Computed properties of Cd2AsBr (I-42d)

The starting structure is a calculated one from the Alexandria database (agm002791842).

HSE06: hybrid DFT (our DFT code), gave the structure
r2SCAN: meta-GGA DFT (our DFT code), relaxed for itself
PET-OMAD-S: machine-learned potential, relaxed for itself

Computing times, on virtual CPUs of a shared AMD EPYC server
Method | k-points | One run
HSE06 (our DFT code) | 5×5×5 | 51 s on 6 CPUs
r2SCAN (our DFT code) | 5×5×5 | 87 s on 1 CPU
r2SCAN+D3(BJ) (VASP) | 5×5×5 | not given
r2SCAN-L (VASP) | 5×5×5 | not given
HISS (our DFT code) | 3×3×3 | 68 s on 2 CPUs
PET-OMAD-S | n/a | under 1 s on 1 CPU
One run is the wall time to compute the 8-atom cell from scratch, at fixed geometry with those k-points, plus any analysis of its bands, orbitals and charges, which differs between methods. Semilocal runs correct the energies, forces and stresses of HISS (our DFT code) for a coarse k-mesh, and a single run's time leaves them out.

The formation energy's elemental references include the Br2 molecule.

Property | HSE06 | r2SCAN | PET-OMAD-S
Band gap (eV) | 1.35 | 0.97 | n/a
Formation energy (eV/atom) | −0.515 | −0.539 | −0.360
Volume per atom (Å³) | 31.80 | 31.29 | 30.55
Bulk modulus (GPa) | n/a | n/a | 34
Harmonic-mean electron mass (m_e) | n/a | 0.111 | n/a
Harmonic-mean hole mass (m_e) | n/a | 0.85 | n/a

In HSE06 the gap is indirect. All-electron LDA in the program Elk disagrees on the band gap, giving 0.31 eV. Rev-vdW-DF2 in the program VASP disagrees on the band gap, giving 0.41 eV.

At 0 K, HSE06 finds no imaginary vibration at the zone centre, though local-orbital PBEsol+D3 in the program SIESTA finds a vibration that is very soft or unstable.

The crystal is tetragonal (I-42d). Its primitive cell in POSCAR format:
Cd2AsBr
1.0
-3.1333 3.1333 6.4787
3.1333 -3.1333 6.4787
3.1333 3.1333 -6.4787
As Br Cd
2 2 4
Direct
0.75 0.25 0.5
0 0 0
0.25 0.75 0.5
0.5 0.5 0
0.6804 0.625 0.5554
0.375 0.9304 0.0554
0.0696 0.125 0.4446
0.875 0.3196 0.9446

Cd has 2 As at 2.56 and 2 Br at 2.96 Å.